Relaxed structures: TiSi2

Films of TiSi2 with (110) faces were cut to different thicknesses. Each has the bulk's composition, and bare surfaces. The in-plane lattice was held at the bulk's, and all atoms relaxed.

The (110) surface of TiSi2 (Cmcm), 6.8 Å film, relaxed in r2SCAN:
12
Lattice="3.565 0 0 0 6.9821 0 0 0 19.1052" pbc="T T F"
Ti 0.891 1.332 6.7
Si 2.674 3.211 7.037
Si 0.891 5.735 7.468
Si 2.674 0.214 8.036
Si 0.891 2.85 8.68
Ti 2.674 4.763 9.213
Ti 0.891 0.405 9.892
Si 2.674 2.319 10.425
Si 0.891 4.955 11.069
Si 2.674 6.415 11.637
Si 0.891 1.958 12.068
Ti 2.674 3.836 12.405

The (110) surface of TiSi2 (Cmcm), 6.8 Å film, relaxed in PBEsol:
12
Lattice="3.5555 0 0 0 6.9012 0 0 0 19.1052" pbc="T T F"
Ti 0.889 1.342 6.686
Si 2.667 3.23 7.04
Si 0.889 5.638 7.46
Si 2.667 0.247 8.027
Si 0.889 2.828 8.696
Ti 2.667 4.724 9.243
Ti 0.889 0.384 9.862
Si 2.667 2.281 10.409
Si 0.889 4.862 11.078
Si 2.667 6.372 11.645
Si 0.889 1.879 12.065
Ti 2.667 3.767 12.42

The (110) surface of TiSi2 (Cmcm), 10.2 Å film, relaxed in r2SCAN:
18
Lattice="3.565 0 0 0 6.9821 0 0 0 22.5063" pbc="T T F"
Ti 0.891 1.316 6.699
Si 2.674 3.173 7.022
Si 0.891 5.703 7.452
Si 2.674 0.178 8.018
Si 0.891 2.829 8.675
Ti 2.674 4.732 9.2
Ti 0.891 0.412 9.894
Si 2.674 2.332 10.416
Si 0.891 4.859 11.048
Si 2.674 6.385 11.458
Si 0.891 1.929 12.09
Ti 2.674 3.85 12.612
Ti 0.891 6.512 13.306
Si 2.674 1.433 13.831
Si 0.891 4.084 14.489
Si 2.674 5.54 15.054
Si 0.891 1.089 15.484
Ti 2.674 2.946 15.807

The (110) surface of TiSi2 (Cmcm), 10.2 Å film, relaxed in PBEsol:
18
Lattice="3.5555 0 0 0 6.9012 0 0 0 22.5063" pbc="T T F"
Ti 0.889 1.325 6.693
Si 2.667 3.188 7.026
Si 0.889 5.62 7.451
Si 2.667 0.215 8.026
Si 0.889 2.811 8.688
Ti 2.667 4.696 9.219
Ti 0.889 0.407 9.892
Si 2.667 2.31 10.412
Si 0.889 4.782 11.047
Si 2.667 6.331 11.459
Si 0.889 1.903 12.094
Ti 2.667 3.806 12.615
Ti 0.889 6.418 13.287
Si 2.667 1.402 13.819
Si 0.889 3.997 14.48
Si 2.667 5.494 15.055
Si 0.889 1.024 15.48
Ti 2.667 2.887 15.813

The (110) surface of TiSi2 (Cmcm), 13.6 Å film, relaxed in r2SCAN:
24
Lattice="3.565 0 0 0 6.9821 0 0 0 25.9075" pbc="T T F"
Ti 0.891 1.31 6.697
Si 2.674 3.165 7.011
Si 0.891 5.683 7.439
Si 2.674 0.156 8.006
Si 0.891 2.821 8.67
Ti 2.674 4.725 9.191
Ti 0.891 0.408 9.889
Si 2.674 2.321 10.4
Si 0.891 4.846 11.032
Si 2.674 6.372 11.438
Si 0.891 1.908 12.087
Ti 2.674 3.826 12.607
Ti 0.891 6.511 13.3
Si 2.674 1.447 13.821
Si 0.891 3.965 14.469
Si 2.674 5.491 14.876
Si 0.891 1.034 15.508
Ti 2.674 2.947 16.019
Ti 0.891 5.612 16.716
Si 2.674 0.534 17.238
Si 0.891 3.199 17.901
Si 2.674 4.654 18.468
Si 0.891 0.19 18.897
Ti 2.674 2.045 19.211

The (110) surface of TiSi2 (Cmcm), 13.6 Å film, relaxed in PBEsol:
24
Lattice="3.5555 0 0 0 6.9012 0 0 0 25.9075" pbc="T T F"
Ti 0.889 1.326 6.697
Si 2.667 3.187 7.024
Si 0.889 5.608 7.45
Si 2.667 0.204 8.021
Si 0.889 2.812 8.687
Ti 2.667 4.697 9.219
Ti 0.889 0.407 9.892
Si 2.667 2.303 10.401
Si 0.889 4.777 11.038
Si 2.667 6.328 11.45
Si 0.889 1.89 12.09
Ti 2.667 3.79 12.61
Ti 0.889 6.427 13.298
Si 2.667 1.426 13.817
Si 0.889 3.889 14.457
Si 2.667 5.441 14.869
Si 0.889 1.013 15.506
Ti 2.667 2.909 16.016
Ti 0.889 5.52 16.688
Si 2.667 0.504 17.22
Si 0.889 3.112 17.887
Si 2.667 4.609 18.458
Si 0.889 0.129 18.883
Ti 2.667 1.99 19.211

The (110) surface of TiSi2 (Cmcm), 17.0 Å film, relaxed in r2SCAN:
30
Lattice="3.565 0 0 0 6.9821 0 0 0 29.3086" pbc="T T F"
Ti 0.891 1.304 6.691
Si 2.674 3.16 7.003
Si 0.891 5.672 7.43
Si 2.674 0.146 7.998
Si 0.891 2.812 8.664
Ti 2.674 4.716 9.187
Ti 0.891 0.401 9.885
Si 2.674 2.31 10.389
Si 0.891 4.836 11.024
Si 2.674 6.362 11.429
Si 0.891 1.899 12.081
Ti 2.674 3.82 12.6
Ti 0.891 6.507 13.295
Si 2.674 1.436 13.802
Si 0.891 3.951 14.454
Si 2.674 5.48 14.855
Si 0.891 1.012 15.507
Ti 2.674 2.923 16.014
Ti 0.891 5.611 16.709
Si 2.674 0.549 17.227
Si 0.891 3.069 17.88
Si 2.674 4.595 18.285
Si 0.891 0.138 18.919
Ti 2.674 2.047 19.424
Ti 0.891 4.714 20.122
Si 2.674 6.619 20.645
Si 0.891 2.302 21.311
Si 2.674 3.759 21.878
Si 0.891 6.27 22.306
Ti 2.674 1.145 22.618

The (110) surface of TiSi2 (Cmcm), 17.0 Å film, relaxed in PBEsol:
30
Lattice="3.5555 0 0 0 6.9012 0 0 0 29.3086" pbc="T T F"
Ti 0.889 1.325 6.697
Si 2.667 3.188 7.023
Si 0.889 5.605 7.448
Si 2.667 0.2 8.02
Si 0.889 2.81 8.687
Ti 2.667 4.696 9.22
Ti 0.889 0.407 9.895
Si 2.667 2.301 10.398
Si 0.889 4.773 11.037
Si 2.667 6.324 11.447
Si 0.889 1.888 12.089
Ti 2.667 3.791 12.609
Ti 0.889 6.43 13.299
Si 2.667 1.422 13.803
Si 0.889 3.884 14.449
Si 2.667 5.437 14.86
Si 0.889 0.998 15.506
Ti 2.667 2.891 16.01
Ti 0.889 5.53 16.699
Si 2.667 0.532 17.219
Si 0.889 2.997 17.861
Si 2.667 4.548 18.272
Si 0.889 0.119 18.911
Ti 2.667 2.012 19.413
Ti 0.889 4.625 20.088
Si 2.667 6.511 20.622
Si 0.889 2.219 21.289
Si 2.667 3.716 21.861
Si 0.889 6.133 22.286
Ti 2.667 1.094 22.611
